Hexagonal WReS2Se2 from first principles

The starting structure is that of WS2 (P6_3/mmc), with 1/2 of the W replaced by Re and 1/2 of the S replaced by Se in one ordered arrangement.

Method
Structure relaxed by PBE+D3(BJ) in the program GPAW. Also run on that structure: all-electron LDA (FLEUR). Relaxed separately: optB88-vdW (VASP).

Computing times, on virtual CPUs of a shared server
Method | k-points | One run
PBE+D3(BJ) (GPAW) | 13×13×3 | 2.9 min on 2 CPUs
optB88-vdW (VASP) | 13×13×3 | not given
LDA (FLEUR) | 13×13×3 | not given
SCAN (GPAW) | 13×13×3 | 6 min on 4 CPUs
One run is the wall time to compute the 6-atom cell from scratch, at fixed geometry with those k-points, plus any analysis of its bands, orbitals and charges, which differs between methods.

A machine-learned potential finds that this structure, once disturbed, distorts and gains at least 35 meV per atom. The density of states is a broadened average over interpolated bands, and can be 20% or more from the value at the Fermi level itself. The formation energy's elemental references include the S8 molecule. The spins were started parallel, and another order may lie lower.

Properties
Method | Formation energy (eV/atom) | Spin moment per atom (μB) | Volume per atom (Å³) | Density of states at E_F (states/eV per atom)
PBE+D3(BJ) | −0.473 | 0.08 | 18.66 | 0.34
optB88-vdW | −0.480 | 0.00 | 20.05 | 0.49
LDA | n/a | 0.00 | n/a | 0.74

It has no band gap in PBE+D3(BJ), and the states at the Fermi level are mainly Re d.

Structure
Hexagonal, P-6m2 (No. 187), with a = 3.260 Å, c = 12.165 Å
S 2g (0, 0, 0.1210)
Se 2i (2/3, 1/3, 0.3609)
W 1b (0, 0, 1/2)
Re 1e (2/3, 1/3, 0)